Relaxed structures: CaGa4O7

The amount of C in CaGa4O7 was varied, by putting it in place of one O atom (site 2 of 4) in cells of 48 and 24 atoms. In each cell the atoms and the lattice relaxed.

C substituting for O (site 2 of 4) in CaGa4O7 (C2/c), 3.57% C, spin-polarized, relaxed in HSE06:
48
Lattice="5.1488 -4.6563 5.4958 -5.0932 -4.588 -5.4909 7.9481 4.5765 -5.3997" pbc="T T T"
O 3.483 0.533 -7.612
O 3.367 -2.307 -7.363
Ga 6.732 0.546 -6.723
Ga 3.756 -0.814 -6.396
O 0.14 -2.308 -6.232
O 6.634 2.281 -6.212
O 6.689 -4.066 -5.931
O 5.542 -0.589 -5.822
O 3.886 -4.095 -4.99
O 2.762 -0.623 -4.867
Ga 5.667 -3.866 -4.415
Ga -0.475 -5.235 -4.088
Ga 2.711 -5.236 -4.086
O 1.116 -4.318 -4.083
Ca 1.05 -1.95 -4.094
Ga 6.016 -0.63 -4.008
O 7.574 0.347 -4.044
Ca 7.534 2.647 -4.033
Ga -3.436 -3.97 -3.742
Ga 3.044 0.767 -3.691
O 6.04 -2.353 -3.458
O 5.905 -5.261 -3.232
O -1.67 -4.198 -3.128
O 4.821 0.497 -3.115
O 3.158 -5.178 -2.26
O 9.695 -0.471 -2.242
O 2.06 0.605 -2.143
O 2.014 -2.302 -2.004
Ga 4.939 -5.442 -1.687
Ga 11.443 -0.844 -1.656
Ca 0.373 -7.301 -1.46
Ga 1.986 -4.003 -1.396
O 0.395 -4.927 -1.325
Ca 6.963 -2.73 -1.324
O 6.894 -0.361 -1.316
Ga 5.3 0.561 -1.303
Ga 8.479 0.572 -1.308
Ga 2.338 -0.819 -0.989
O 5.246 -4.058 -0.511
O 4.117 -0.568 -0.401
O 2.458 -3.946 0.423
O 1.378 -0.775 0.568
O 7.858 -2.368 0.841
C 1.471 -6.922 0.896
Ga 4.238 -3.867 1.007
Ga 1.255 -5.07 1.316
O 4.642 -2.364 1.958
O 4.498 -5.245 2.211

C substituting for O (site 2 of 4) in CaGa4O7 (C2/c), 3.57% C, spin-polarized, relaxed in PBEsol:
48
Lattice="5.1323 -4.6537 5.4749 -5.0701 -4.5793 -5.4712 7.9273 4.5643 -5.3915" pbc="T T T"
O 3.47 0.541 -7.589
O 3.35 -2.301 -7.371
Ga 6.721 0.542 -6.693
Ga 3.746 -0.82 -6.379
O 0.147 -2.304 -6.19
O 6.621 2.278 -6.172
O 6.699 -4.062 -5.923
O 5.539 -0.625 -5.811
O 3.877 -4.068 -4.984
O 2.747 -0.635 -4.848
Ga 5.664 -3.863 -4.411
Ga -0.466 -5.231 -4.062
Ga 2.71 -5.236 -4.094
O 1.121 -4.293 -4.074
Ca 1.048 -1.947 -4.086
Ga 6.004 -0.637 -3.987
O 7.555 0.362 -4.045
Ca 7.512 2.645 -4.029
Ga -3.425 -3.953 -3.731
Ga 3.032 0.768 -3.679
O 6.035 -2.361 -3.43
O 5.903 -5.27 -3.235
O -1.651 -4.161 -3.117
O 4.818 0.52 -3.112
O 3.144 -5.204 -2.259
O 9.667 -0.494 -2.255
O 2.048 0.617 -2.126
O 2.009 -2.294 -2.027
Ga 4.932 -5.445 -1.689
Ga 11.419 -0.856 -1.665
Ca 0.386 -7.289 -1.445
Ga 1.985 -3.997 -1.413
O 0.4 -4.942 -1.321
Ca 6.948 -2.738 -1.327
O 6.875 -0.39 -1.323
Ga 5.288 0.556 -1.291
Ga 8.453 0.567 -1.33
Ga 2.329 -0.824 -0.984
O 5.245 -4.047 -0.521
O 4.116 -0.601 -0.404
O 2.446 -3.911 0.414
O 1.377 -0.795 0.582
O 7.829 -2.378 0.804
C 1.461 -6.917 0.878
Ga 4.231 -3.863 0.998
Ga 1.25 -5.069 1.285
O 4.633 -2.37 1.974
O 4.498 -5.256 2.191

C substituting for O (site 2 of 4) in CaGa4O7 (C2/c), 3.57% C, spin-polarized, relaxed in r2SCAN:
48
Lattice="5.1347 -4.6513 5.4822 -5.0741 -4.58 -5.4795 7.9255 4.5644 -5.3916" pbc="T T T"
O 3.475 0.529 -7.611
O 3.358 -2.309 -7.362
Ga 6.716 0.539 -6.713
Ga 3.749 -0.819 -6.393
O 0.137 -2.311 -6.21
O 6.612 2.269 -6.189
O 6.684 -4.07 -5.912
O 5.534 -0.611 -5.821
O 3.874 -4.076 -4.977
O 2.754 -0.621 -4.867
Ga 5.654 -3.86 -4.404
Ga -0.469 -5.229 -4.081
Ga 2.706 -5.231 -4.08
O 1.117 -4.304 -4.08
Ca 1.046 -1.945 -4.088
Ga 6.001 -0.632 -4.003
O 7.556 0.347 -4.04
Ca 7.51 2.644 -4.027
Ga -3.42 -3.955 -3.748
Ga 3.036 0.768 -3.69
O 6.024 -2.351 -3.444
O 5.893 -5.256 -3.221
O -1.656 -4.176 -3.129
O 4.815 0.512 -3.119
O 3.142 -5.194 -2.25
O 9.665 -0.486 -2.236
O 2.052 0.601 -2.144
O 2.018 -2.304 -2.016
Ga 4.924 -5.443 -1.681
Ga 11.412 -0.853 -1.651
Ca 0.383 -7.291 -1.45
Ga 1.983 -3.999 -1.395
O 0.396 -4.927 -1.327
Ca 6.946 -2.737 -1.325
O 6.874 -0.375 -1.319
Ga 5.286 0.554 -1.303
Ga 8.453 0.565 -1.309
Ga 2.335 -0.826 -0.993
O 5.233 -4.056 -0.507
O 4.113 -0.589 -0.409
O 2.446 -3.918 0.427
O 1.379 -0.782 0.565
O 7.836 -2.366 0.824
C 1.487 -6.907 0.88
Ga 4.225 -3.86 1.009
Ga 1.255 -5.065 1.311
O 4.631 -2.362 1.963
O 4.487 -5.242 2.209

C substituting for O (site 2 of 4) in CaGa4O7 (C2/c), 7.14% C, spin-polarized, relaxed in HSE06:
24
Lattice="1.4044 -0.0059 -5.4626 -6.4747 -4.6004 -0.0617 -6.5754 4.7446 -0.0778" pbc="T T T"
O -2.686 0.731 -5.095
O -10.293 -0.651 -4.975
C -3.681 -2.277 -4.591
Ga -0.9 0.815 -4.527
Ga -7.049 -0.542 -4.171
Ga -3.875 -0.406 -4.196
O -5.501 0.452 -4.174
Ca -5.597 2.761 -4.175
Ga -10.018 0.753 -3.809
O -6.956 -2.272 -3.647
O -0.677 -0.574 -3.329
O -8.248 0.493 -3.211
O -3.398 -0.371 -2.349
O -11.025 0.683 -2.255
O -4.634 2.422 -2.037
Ga -1.644 -0.768 -1.776
Ca -6.134 -2.627 -1.56
O -6.174 -0.235 -1.404
Ga -7.779 0.681 -1.415
Ga -4.597 0.72 -1.444
Ga -10.752 -0.708 -1.078
O -7.884 2.429 -0.923
O -1.284 0.605 -0.579
O -8.962 -0.452 -0.506

C substituting for O (site 2 of 4) in CaGa4O7 (C2/c), 7.14% C, spin-polarized, relaxed in PBEsol:
24
Lattice="1.4065 -0.0095 -5.4445 -6.4431 -4.584 -0.0539 -6.5607 4.7523 -0.0682" pbc="T T T"
O -2.676 0.768 -5.078
O -10.254 -0.648 -4.929
C -3.667 -2.27 -4.581
Ga -0.885 0.816 -4.512
Ga -3.858 -0.404 -4.204
O -5.476 0.48 -4.156
Ca -5.587 2.769 -4.155
Ga -7.019 -0.535 -4.131
Ga -9.988 0.781 -3.783
O -6.906 -2.266 -3.6
O -0.663 -0.591 -3.327
O -8.21 0.533 -3.189
O -3.388 -0.385 -2.344
O -10.993 0.719 -2.221
O -4.636 2.437 -2.051
Ga -1.63 -0.771 -1.77
Ca -6.093 -2.608 -1.531
Ga -4.58 0.733 -1.454
O -6.149 -0.245 -1.39
Ga -7.748 0.696 -1.383
Ga -10.72 -0.691 -1.056
O -7.86 2.444 -0.881
O -1.259 0.612 -0.578
O -8.922 -0.47 -0.494

C substituting for O (site 2 of 4) in CaGa4O7 (C2/c), 7.14% C, spin-polarized, relaxed in r2SCAN:
24
Lattice="1.402 -0.0105 -5.4491 -6.4446 -4.5857 -0.0605 -6.5606 4.7516 -0.0727" pbc="T T T"
O -2.682 0.759 -5.075
O -10.255 -0.639 -4.959
C -3.647 -2.263 -4.584
Ga -0.896 0.817 -4.51
Ga -7.023 -0.534 -4.155
Ga -3.859 -0.402 -4.187
O -5.478 0.464 -4.163
Ca -5.592 2.767 -4.162
Ga -9.984 0.776 -3.805
O -6.918 -2.261 -3.624
O -0.677 -0.578 -3.318
O -8.215 0.517 -3.206
O -3.392 -0.378 -2.335
O -10.988 0.703 -2.249
O -4.626 2.428 -2.044
Ga -1.639 -0.77 -1.765
Ca -6.098 -2.611 -1.542
O -6.153 -0.232 -1.399
Ga -7.752 0.691 -1.407
Ga -4.583 0.731 -1.44
Ga -10.715 -0.693 -1.076
O -7.868 2.435 -0.906
O -1.272 0.602 -0.568
O -8.926 -0.46 -0.507
